Computed properties of Ge2SbNbO6 (Amm2)

This crystal was built from Pb2SbNbO6 (Pm; itself made from PbSeO3 by substitution) by replacing Pb by Ge.

GPAW relaxed the cell in PBEsol, with GPAW's PBE PAW data sets, plane waves to 800 eV, Gaussian smearing of 0.02 eV. That geometry also served for the hybrid PBE0 (VASP) and r2SCAN (VASP). A copy was also relaxed with the machine-learned potential MACE-MPA-0.

Computing times, on virtual CPUs of a shared server
Method | k-points | One run
PBEsol (GPAW) | 6×4×6 | 4.2 min on 6 CPUs
r2SCAN (VASP) | 6×4×6 | not given
PBE0 (VASP) | 3×2×3 | not given
MACE-MPA-0 | n/a | under 1 s on 1 CPU
One run is the wall time to compute the 10-atom cell from scratch, at fixed geometry with those k-points, plus any analysis of its bands, orbitals and charges, which differs between methods.

A machine-learned potential finds that this structure, once disturbed, distorts and gains at least 107 meV per atom. The PBE0 k-mesh misses a band edge, which was reached by a step of 0.15 eV along the PBEsol bands.

The crystal is orthorhombic (Amm2). Its primitive cell in extended XYZ format, in Å:
10
Lattice="-3.6836 0 -0.0002 0 -6.2662 0 1.8415 0 6.5154" pbc="T T T"
O 0 -5.08 1.083
O -1.842 -1.571 4.768
O -1.842 -4.695 4.768
O 0 -1.186 1.083
O -1.842 -3.133 0.472
O 0 0 6.299
Nb -1.842 0 5.74
Sb 0 -3.133 1.606
Ge 0 -3.133 5.006
Ge -1.842 0 1.751

Nb has 6 O at 1.85 to 2.21 Å; Ge has 5 O at 1.97 to 2.43 Å; Sb has 4 O at 2.02 to 2.16 Å.

Band gap (eV): PBEsol gives 1.61, PBE0 gives 3.16, r2SCAN gives 1.92
Formation energy (eV/atom): PBEsol gives −1.575, MACE-MPA-0 gives −1.642
Volume per atom (Å³): PBEsol gives 15.04, MACE-MPA-0 gives 16.47

In PBEsol the gap is indirect; the valence edge is mainly O p and Ge s.

At 0 K, MACE-MPA-0 finds it unstable, with imaginary vibration at the zone centre (down to 225i cm⁻¹).